Relaxed structures: Pt2GeSi

The outermost plane of Ge on both faces of a (010) film of Pt2GeSi was replaced by Pd, Sn or Pb. The film has 16 atoms in its cell. They relaxed, at the in-plane lattice that an earlier step gave it.

A (010) film of Pt2GeSi, about 12 Å thick (on the ordered crystal's own axes), relaxed in PBEsol (VASP):
16
Lattice="5.6619 0 0 0 3.6518 0 0 0 24.2197" pbc="T T F"
Pt 5.556 1.826 6.824
Ge 3.848 0 6.858
Si 1.921 1.826 7.978
Pt 5.613 0 8.889
Pt 2.806 0 9.341
Si 4.63 1.826 10.088
Ge 1.066 0 11.138
Pt 2.87 1.826 11.691
Pt 0.039 1.826 12.529
Ge 3.897 0 13.082
Si 1.799 1.826 14.131
Pt 5.637 0 14.879
Pt 2.782 0 15.331
Si 4.752 1.826 16.242
Ge 1.018 0 17.362
Pt 2.725 1.826 17.396

A (010) film of Pt2GeSi, about 12 Å thick (on the ordered crystal's own axes), with Pd for the outermost Ge, relaxed in PBEsol (VASP):
16
Lattice="5.6619 0 0 0 3.6518 0 0 0 23.6101" pbc="T T F"
Pd 3.734 0 6.55
Pt 0.186 1.826 6.749
Si 2.381 1.826 7.368
Pt 5.508 0 8.647
Pt 2.672 0 9.041
Si 4.491 1.826 9.746
Ge 0.932 0 10.834
Pt 2.743 1.826 11.355
Pt 5.574 1.826 12.255
Ge 3.763 0 12.776
Si 1.66 1.826 13.864
Pt 5.503 0 14.569
Pt 2.677 0 14.963
Si 5.212 1.826 16.242
Pt 3.017 1.826 16.861
Pd 0.903 0 17.06

A (010) film of Pt2GeSi, about 12 Å thick (on the ordered crystal's own axes), with Sn for the outermost Ge, relaxed in PBEsol (VASP):
16
Lattice="5.6619 0 0 0 3.6518 0 0 0 23.6101" pbc="T T F"
Sn 3.713 0 6.306
Pt 0.027 1.826 6.43
Si 1.87 1.826 7.796
Pt 5.631 0 8.552
Pt 2.83 0 9.07
Si 4.632 1.826 9.761
Ge 1.06 0 10.828
Pt 2.884 1.826 11.4
Pt 0.053 1.826 12.21
Ge 3.891 0 12.782
Si 1.801 1.826 13.849
Pt 5.661 0 14.54
Pt 2.801 0 15.058
Si 4.701 1.826 15.814
Pt 2.858 1.826 17.18
Sn 0.882 0 17.304

A (010) film of Pt2GeSi, about 12 Å thick (on the ordered crystal's own axes), with Pb for the outermost Ge, relaxed in PBEsol (VASP):
16
Lattice="5.6619 0 0 0 3.6518 0 0 0 23.6101" pbc="T T F"
Pb 3.64 0 6.132
Pt 0.11 1.826 6.425
Si 1.866 1.826 7.86
Pt 5.63 0 8.545
Pt 2.832 0 9.082
Si 4.631 1.826 9.747
Ge 1.049 0 10.826
Pt 2.889 1.826 11.397
Pt 0.058 1.826 12.213
Ge 3.88 0 12.784
Si 1.8 1.826 13.863
Pt 0.001 0 14.528
Pt 2.799 0 15.066
Si 4.697 1.826 15.75
Pt 2.941 1.826 17.185
Pb 0.809 0 17.478
